Relaxed structures: TiCr2

In TiCr2, one Ti atom in 8 was replaced by Si, Y or Rh. All runs used one cell of 24 atoms, in which the atoms and the lattice relaxed.

Si substituting for Ti in TiCr2 (Fd-3m), 1 in 8, relaxed in r2SCAN:
{"group": "P-43m", "cell": {"a": 6.788}, "sites": [["Cr", "4e", 0.3738, 0.3738, 0.6262], ["Cr", "12i", 0.1236, 0.1236, 0.6269], ["Si", "1a", 0, 0, 0], ["Ti", "3c", 0, 0.5, 0.5], ["Ti", "4e", 0.2486, 0.2486, 0.2486]]}

Si substituting for Ti in TiCr2 (Fd-3m), 1 in 8, relaxed in PBEsol:
{"group": "P-43m", "cell": {"a": 6.746}, "sites": [["Cr", "4e", 0.3739, 0.3739, 0.6261], ["Cr", "12i", 0.1236, 0.1236, 0.6269], ["Si", "1a", 0, 0, 0], ["Ti", "3c", 0, 0.5, 0.5], ["Ti", "4e", 0.2489, 0.2489, 0.2489]]}

Si substituting for Ti in TiCr2 (Fd-3m), 1 in 8, relaxed in r2SCAN+rVV10:
{"group": "P-43m", "cell": {"a": 6.772}, "sites": [["Cr", "4e", 0.3739, 0.3739, 0.6261], ["Cr", "12i", 0.1235, 0.1235, 0.627], ["Si", "1a", 0, 0, 0], ["Ti", "3c", 0, 0.5, 0.5], ["Ti", "4e", 0.2487, 0.2487, 0.2487]]}

Si substituting for Ti in TiCr2 (Fd-3m), 1 in 8, relaxed in HSE06:
{"group": "P-43m", "cell": {"a": 6.746}, "sites": [["Cr", "4e", 0.3736, 0.3736, 0.6264], ["Cr", "12i", 0.1237, 0.1237, 0.6262], ["Si", "1a", 0, 0, 0], ["Ti", "3c", 0, 0.5, 0.5], ["Ti", "4e", 0.2484, 0.2484, 0.2484]]}

Y substituting for Ti in TiCr2 (Fd-3m), 1 in 8, relaxed in r2SCAN:
{"group": "P-43m", "cell": {"a": 6.889}, "sites": [["Cr", "4e", 0.3767, 0.3767, 0.6233], ["Cr", "12i", 0.129, 0.129, 0.6189], ["Ti", "3c", 0, 0.5, 0.5], ["Ti", "4e", 0.2532, 0.2532, 0.2532], ["Y", "1a", 0, 0, 0]]}

Y substituting for Ti in TiCr2 (Fd-3m), 1 in 8, relaxed in PBEsol:
{"group": "P-43m", "cell": {"a": 6.841}, "sites": [["Cr", "4e", 0.3765, 0.3765, 0.6235], ["Cr", "12i", 0.1288, 0.1288, 0.619], ["Ti", "3c", 0, 0.5, 0.5], ["Ti", "4e", 0.2532, 0.2532, 0.2532], ["Y", "1a", 0, 0, 0]]}

Y substituting for Ti in TiCr2 (Fd-3m), 1 in 8, relaxed in r2SCAN+rVV10:
{"group": "P-43m", "cell": {"a": 6.871}, "sites": [["Cr", "4e", 0.3767, 0.3767, 0.6233], ["Cr", "12i", 0.1289, 0.1289, 0.6191], ["Ti", "3c", 0, 0.5, 0.5], ["Ti", "4e", 0.2532, 0.2532, 0.2532], ["Y", "1a", 0, 0, 0]]}

Y substituting for Ti in TiCr2 (Fd-3m), 1 in 8, relaxed in HSE06:
{"group": "P-43m", "cell": {"a": 6.842}, "sites": [["Cr", "4e", 0.3769, 0.3769, 0.6231], ["Cr", "12i", 0.129, 0.129, 0.6191], ["Ti", "3c", 0, 0.5, 0.5], ["Ti", "4e", 0.253, 0.253, 0.253], ["Y", "1a", 0, 0, 0]]}

Rh substituting for Ti in TiCr2 (Fd-3m), 1 in 8, relaxed in r2SCAN:
{"group": "P-43m", "cell": {"a": 6.799}, "sites": [["Cr", "4e", 0.3736, 0.3736, 0.6264], ["Cr", "12i", 0.1252, 0.1252, 0.6235], ["Rh", "1a", 0, 0, 0], ["Ti", "3c", 0, 0.5, 0.5], ["Ti", "4e", 0.2492, 0.2492, 0.2492]]}

Rh substituting for Ti in TiCr2 (Fd-3m), 1 in 8, relaxed in PBEsol:
{"group": "P-43m", "cell": {"a": 6.756}, "sites": [["Cr", "4e", 0.3737, 0.3737, 0.6263], ["Cr", "12i", 0.125, 0.125, 0.6239], ["Rh", "1a", 0, 0, 0], ["Ti", "3c", 0, 0.5, 0.5], ["Ti", "4e", 0.2494, 0.2494, 0.2494]]}

Rh substituting for Ti in TiCr2 (Fd-3m), 1 in 8, relaxed in r2SCAN+rVV10:
{"group": "P-43m", "cell": {"a": 6.782}, "sites": [["Cr", "4e", 0.3736, 0.3736, 0.6264], ["Cr", "12i", 0.125, 0.125, 0.6237], ["Rh", "1a", 0, 0, 0], ["Ti", "3c", 0, 0.5, 0.5], ["Ti", "4e", 0.2493, 0.2493, 0.2493]]}

Rh substituting for Ti in TiCr2 (Fd-3m), 1 in 8, relaxed in HSE06:
{"group": "P-43m", "cell": {"a": 6.755}, "sites": [["Cr", "4e", 0.3732, 0.3732, 0.6268], ["Cr", "12i", 0.1255, 0.1255, 0.6226], ["Rh", "1a", 0, 0, 0], ["Ti", "3c", 0, 0.5, 0.5], ["Ti", "4e", 0.2485, 0.2485, 0.2485]]}
